Crystal record: MgPb3Sn2Te6 (P3m1)

MgPb3Sn2Te6 was derived from MgPb3Sn2Se6 (P3m1; itself made from PbSe by substitution) by replacing Se by Te.

How was it computed?
Structure relaxed by r2SCAN in our DFT code. Relaxed separately: the hybrid HSE06 (our DFT code), PBEsol (our DFT code) and r2SCAN+SOC (our DFT code).

Computing times, on virtual CPUs of a shared Intel Xeon server
Method | k-points | One run
r2SCAN (our DFT code) | 6×6×1 | 2.8 min on 1 CPU
PBEsol (our DFT code) | 6×6×1 | 2.2 min on 1 CPU
r2SCAN+SOC (our DFT code) | 6×6×1 | 1.9 min on 6 CPUs
TASK (GPAW) | 6×6×1 | not given
r2SCANh (VASP) | 4×4×1 | not given
HSE06 (our DFT code) | 4×4×1 | 3.3 min on 2 CPUs
One run is the wall time to compute the 12-atom cell from scratch, at fixed geometry with those k-points, plus any analysis of its bands, orbitals and charges, which differs between methods. Semilocal runs correct the energies, forces and stresses of HSE06 (our DFT code) for a coarse k-mesh, and a single run's time leaves them out.

The HSE06 k-mesh is coarse, which can put its gap about 0.05 eV off.

Where are the atoms?
The crystal is trigonal (P3m1). Its primitive cell in fractional coordinates:
a, b, c = 4.51, 4.51, 22.218 Å; α, β, γ = 90°, 90°, 120°
Mg 0 0 0.0014
Te 0.6667 0.3333 0.0731
Te 0 0 0.2499
Te 0.3333 0.6667 0.4145
Te 0.6667 0.3333 0.5789
Te 0 0 0.7536
Te 0.3333 0.6667 0.9299
Sn 0.6667 0.3333 0.3318
Sn 0 0 0.497
Pb 0.3333 0.6667 0.1623
Pb 0.3333 0.6667 0.6669
Pb 0.6667 0.3333 0.8406

Mg has 6 Te at 3.05 Å; Sn has 6 Te at 3.18 to 3.19 Å.

What is known of its stability?
At 0 K, r2SCAN finds no imaginary vibration at the zone centre.

What does the calculation predict?
Band gap (eV): r2SCAN gives 0.63, HSE06 gives 0.75, PBEsol gives 0.33, r2SCAN+SOC gives 0.13
Formation energy (eV/atom): r2SCAN gives −0.496, HSE06 gives −0.476, PBEsol gives −0.414
Volume per atom (Å³): r2SCAN gives 32.61, HSE06 gives 32.34, PBEsol gives 31.38, r2SCAN+SOC gives 32.54
Bulk modulus (GPa): PBEsol gives 46
Harmonic-mean electron mass (m_e): r2SCAN gives 0.146
Harmonic-mean hole mass (m_e): r2SCAN gives 0.11, HSE06 gives 0.11, PBEsol gives 0.09

TASK in the program GPAW disagrees on the band gap, giving 1.03 eV.